Tetragonal SrAuGa3 from first principles

This crystal was modelled from SrNiGa3 (I4mm) by replacing Ni by Au.

The geometry is from r2SCAN (our DFT code, 500 eV cutoff) under symmetry constraints. Values from the hybrid HSE06 (our DFT code) follow a separate relaxation.

Computing times, on virtual CPUs of a shared AMD EPYC server
Method | k-points | One run
r2SCAN (our DFT code) | 9×9×9 | 60 s on 1 CPU
OFR2 (VASP) | 9×9×9 | not given
SCAN (GPAW) | 9×9×9 | not given
HSE06 (our DFT code) | 7×7×7 | 73 s on 4 CPUs
One run is the wall time to compute the 5-atom cell from scratch, at fixed geometry with those k-points, plus any analysis of its bands, orbitals and charges, which differs between methods.

The plasma energy is the unscreened one, from the bands' slopes on the Fermi surface, which was sampled on a fine grid of its own, and not on the k-mesh. It is not the plasmon's energy, which is shifted by transitions between bands. Among metals that have been measured, Drude fits to optical data mostly come within 10% of such values for simple and noble metals. They are up to about 40% lower for transition metals and their compounds, and lower still for strongly correlated ones. The mean over directions is a root mean square. Spin-orbit coupling can matter with Au: in tests on metals with 5d elements, it lowered the plasma energy by 5% typically and 17% at most. The resistivity is only the part that phonons cause in a perfect, ordered crystal, by the Boltzmann equation with harmonic phonons and no thermal expansion. In tests, half of 74 compounds measured 1.1 to 2 times r2SCAN's value, or 1.2 to 2.1 times PBEsol's, in part from their defects. A quarter measured more, carbides often several times as much, and a few about a third less than was computed. Spin-orbit coupling is left out, and can matter with Au: in tests with Ta, W, Re, Ir and Pt, leaving it out put the resistivity 4 to 36% low. The mean over directions is the inverse of the mean conductivity, and is near a polycrystal's value. HSE06 tends to make a metal's bands too wide and its moments too large, so a GGA is often nearer to measurement.

The crystal is tetragonal (I4mm). Its primitive cell in JSON:
{"lattice_angstrom": [[0.0, -4.3488, 0.0], [-4.3488, 0.0, 0.0], [2.1744, -2.1744, -5.5684]], "species": ["Au", "Ga", "Ga", "Ga", "Sr"], "fractional": [[0.3788, 0.6212, 0.2425], [0.6099, 0.3901, 0.7802], [0.7462, 0.7538, 0.5077], [0.2462, 0.2538, 0.5077], [0.9987, 0.0013, 0.0025]]}

At 0 K, r2SCAN finds no imaginary vibration in a supercell of 135 atoms.

Formation energy (eV/atom): r2SCAN gives −0.588, HSE06 gives −0.546
Volume per atom (Å³): r2SCAN gives 21.06, HSE06 gives 21.36
Resistivity from phonons at 300 K (mean over directions), in μΩ cm: r2SCAN gives 16.0
Drude plasma energy (mean over directions), in eV: r2SCAN gives 5.89

It has no band gap in r2SCAN. It has none in HSE06 either.